Relaxed structures: ZrPd2CoSi4

In ZrPd2CoSi4, every Zr atom was replaced by Ti, Nb or Hf. Each began in the structure of ZrPd2CoSi4, and the atoms and the lattice relaxed within its symmetry.

NbPd2CoSi4 (Pm), held on the lattice of ZrPd2CoSi4, relaxed in r2SCAN (VASP):
{"group": "Pm", "cell": {"a": 5.707, "b": 3.671, "c": 5.815, "beta": 101.7}, "sites": [["Co", "1b", 0.8305, 0.5, 0.9622], ["Nb", "1b", 0.6258, 0.5, 0.4124], ["Pd", "1a", 0.2197, 0, 0.0501], ["Pd", "1a", 0.2759, 0, 0.5686], ["Si", "1a", 0.6819, 0, 0.1105], ["Si", "1a", 0.8693, 0, 0.7054], ["Si", "1b", 0.0725, 0.5, 0.3293], ["Si", "1b", 0.4243, 0.5, 0.8616]]}
